CoRuAg3Cu3 (P2/m)

This crystal was built from Co2Ag3Cu3 (R-3m; itself made from Cu by substitution) by replacing 50% of the Co by Ru in an ordered pattern.

The DFT code relaxed the cell in PBEsol, with the DFT code's soft PAW datasets, plane waves to 420 eV, Gaussian smearing of 0.1 eV. That geometry also served for the hybrid HSE06. A copy was also relaxed with the machine-learned potential MACE-MPA-0.

Computing times, on virtual CPUs of a shared AMD EPYC server
Method | k-points | One run
PBEsol | 13×7×2 | 3.1 min on 6 CPUs
r2SCAN | 13×7×2 | 86 s on 16 CPUs
HSE06 | 12×7×2 | 5.5 min on 16 CPUs
HSE12 | 12×7×2 | 3.5 min on 16 CPUs
MACE-MPA-0 | n/a | under 1 s on 1 CPU
One run is the wall time to compute the 16-atom cell from scratch, at fixed geometry with those k-points, plus any analysis of its bands, orbitals and charges, which differs between methods.

HSE06 tends to make a metal's bands too wide and its moments too large, so a GGA is often nearer to measurement. Bulk CoRuAg3Cu3 was computed with parallel spins. At its relaxed geometry under PBEsol, one antiparallel start ends within 15 meV per magnetic atom, so the true order is left open.

{"space_group": "P2/m (No. 10)", "abc_angstrom": [4.654, 2.652, 17.673], "angles": [90, 94.99, 90], "sites": [["Ru", "2n", 0.8691, 0.5, 0.1164], ["Co", "2m", 0.3742, 0, 0.1155], ["Cu", "2m", 0.1297, 0, 0.3734], ["Cu", "2n", 0.374, 0.5, 0.626], ["Cu", "1a", 0, 0, 0], ["Cu", "1e", 0.5, 0.5, 0], ["Ag", "2m", 0.2449, 0, 0.7504], ["Ag", "2n", 0.2566, 0.5, 0.2464], ["Ag", "1f", 0, 0.5, 0.5], ["Ag", "1g", 0.5, 0, 0.5]]}

Method | Formation energy (eV/atom) | Spin moment per atom (μB) | Volume per atom (Å³) | Bulk modulus (GPa)
PBEsol | 0.282 | 0.25 | 13.58 | n/a
HSE06 | n/a | 0.43 | n/a | n/a
MACE-MPA-0 | 0.282 | n/a | 14.51 | 128

It has no band gap in PBEsol, and the states at the Fermi level are mainly Co d and Ru d. It has none in HSE06 or HSE12 either.

At 0 K, MACE-MPA-0 finds no imaginary vibration at the zone centre. In PBEsol it is unstable against its elements.